Relaxed structures: Rb2TeO4

In Rb2TeO4, every Rb atom was replaced by Na, K or Cs. Each began in the structure of Rb2TeO4, and the atoms and the lattice relaxed within its symmetry.

Rb2TeO4 (I4/mmm), relaxed in SCAN+rVV10 (VASP):
{"group": "I4/mmm", "cell": {"a": 3.995, "c": 13.917}, "sites": [["O", "4c", 0, 0.5, 0], ["O", "4e", 0, 0, 0.1335], ["Rb", "4e", 0, 0, 0.3394], ["Te", "2a", 0, 0, 0]]}

Na2TeO4 (I4/mmm), unstable to distortion according to a learned potential, relaxed in r2SCAN (our DFT code):
{"group": "I4/mmm", "cell": {"a": 3.884, "c": 11.989}, "sites": [["Na", "4e", 0, 0, 0.3412], ["O", "4c", 0, 0.5, 0], ["O", "4e", 0, 0, 0.154], ["Te", "2a", 0, 0, 0]]}

Na2TeO4 (I4/mmm), unstable to distortion according to a learned potential, relaxed in r2SCAN+D3(BJ) (our DFT code):
{"group": "I4/mmm", "cell": {"a": 3.871, "c": 11.914}, "sites": [["Na", "4e", 0, 0, 0.3413], ["O", "4c", 0, 0.5, 0], ["O", "4e", 0, 0, 0.1547], ["Te", "2a", 0, 0, 0]]}

Na2TeO4 (I4/mmm), unstable to distortion according to a learned potential, relaxed in HSE06 (our DFT code):
{"group": "I4/mmm", "cell": {"a": 3.874, "c": 12.05}, "sites": [["Na", "4e", 0, 0, 0.3401], ["O", "4c", 0, 0.5, 0], ["O", "4e", 0, 0, 0.1526], ["Te", "2a", 0, 0, 0]]}

K2TeO4 (I4/mmm), relaxed in r2SCAN (our DFT code):
{"group": "I4/mmm", "cell": {"a": 3.959, "c": 13.296}, "sites": [["K", "4e", 0, 0, 0.3423], ["O", "4c", 0, 0.5, 0], ["O", "4e", 0, 0, 0.1395], ["Te", "2a", 0, 0, 0]]}

K2TeO4 (I4/mmm), relaxed in r2SCAN+D3(BJ) (our DFT code):
{"group": "I4/mmm", "cell": {"a": 3.944, "c": 13.191}, "sites": [["K", "4e", 0, 0, 0.3415], ["O", "4c", 0, 0.5, 0], ["O", "4e", 0, 0, 0.1405], ["Te", "2a", 0, 0, 0]]}

K2TeO4 (I4/mmm), relaxed in SCAN+rVV10 (VASP):
{"group": "I4/mmm", "cell": {"a": 3.946, "c": 13.193}, "sites": [["K", "4e", 0, 0, 0.3416], ["O", "4c", 0, 0.5, 0], ["O", "4e", 0, 0, 0.1409], ["Te", "2a", 0, 0, 0]]}

Cs2TeO4 (I4/mmm), relaxed in r2SCAN (our DFT code):
{"group": "I4/mmm", "cell": {"a": 4.055, "c": 15.579}, "sites": [["Cs", "4e", 0, 0, 0.3415], ["O", "4c", 0, 0.5, 0], ["O", "4e", 0, 0, 0.1186], ["Te", "2a", 0, 0, 0]]}

Cs2TeO4 (I4/mmm), relaxed in PBEsol (our DFT code):
{"group": "I4/mmm", "cell": {"a": 4.071, "c": 15.238}, "sites": [["Cs", "4e", 0, 0, 0.3426], ["O", "4c", 0, 0.5, 0], ["O", "4e", 0, 0, 0.122], ["Te", "2a", 0, 0, 0]]}

Cs2TeO4 (I4/mmm), relaxed in r2SCAN+D3(BJ) (our DFT code):
{"group": "I4/mmm", "cell": {"a": 4.043, "c": 15.31}, "sites": [["Cs", "4e", 0, 0, 0.3393], ["O", "4c", 0, 0.5, 0], ["O", "4e", 0, 0, 0.1206], ["Te", "2a", 0, 0, 0]]}

Cs2TeO4 (I4/mmm), relaxed in SCAN+rVV10 (VASP):
{"group": "I4/mmm", "cell": {"a": 4.048, "c": 15.206}, "sites": [["Cs", "4e", 0, 0, 0.3386], ["O", "4c", 0, 0.5, 0], ["O", "4e", 0, 0, 0.1218], ["Te", "2a", 0, 0, 0]]}

Cs2TeO4 (I4/mmm), relaxed in HSE06 (our DFT code):
{"group": "I4/mmm", "cell": {"a": 4.025, "c": 16.416}, "sites": [["Cs", "4e", 0, 0, 0.3479], ["O", "4c", 0, 0.5, 0], ["O", "4e", 0, 0, 0.1121], ["Te", "2a", 0, 0, 0]]}

Cs2TeO4 (I4/mmm), held on the lattice of Rb2TeO4, relaxed in r2SCAN (our DFT code):
{"group": "I4/mmm", "cell": {"a": 4.008, "c": 14.069}, "sites": [["Cs", "4e", 0, 0, 0.3342], ["O", "4c", 0, 0.5, 0], ["O", "4e", 0, 0, 0.1299], ["Te", "2a", 0, 0, 0]]}

Cs2TeO4 (I4/mmm), held on the lattice of Rb2TeO4, relaxed in PBEsol (our DFT code):
{"group": "I4/mmm", "cell": {"a": 4.026, "c": 13.939}, "sites": [["Cs", "4e", 0, 0, 0.3355], ["O", "4c", 0, 0.5, 0], ["O", "4e", 0, 0, 0.1321], ["Te", "2a", 0, 0, 0]]}

Cs2TeO4 (I4/mmm), held on the lattice of Rb2TeO4, relaxed in r2SCAN+D3(BJ) (our DFT code):
{"group": "I4/mmm", "cell": {"a": 3.993, "c": 13.942}, "sites": [["Cs", "4e", 0, 0, 0.3338], ["O", "4c", 0, 0.5, 0], ["O", "4e", 0, 0, 0.1309], ["Te", "2a", 0, 0, 0]]}

Cs2TeO4 (I4/mmm), held on the lattice of Rb2TeO4, relaxed in SCAN+rVV10 (VASP):
{"group": "I4/mmm", "cell": {"a": 3.995, "c": 13.917}, "sites": [["Cs", "4e", 0, 0, 0.3337], ["O", "4c", 0, 0.5, 0], ["O", "4e", 0, 0, 0.1314], ["Te", "2a", 0, 0, 0]]}

Cs2TeO4 (I4/mmm), held on the lattice of Rb2TeO4, relaxed in HSE06 (our DFT code):
{"group": "I4/mmm", "cell": {"a": 3.994, "c": 14.272}, "sites": [["Cs", "4e", 0, 0, 0.3346], ["O", "4c", 0, 0.5, 0], ["O", "4e", 0, 0, 0.1278], ["Te", "2a", 0, 0, 0]]}
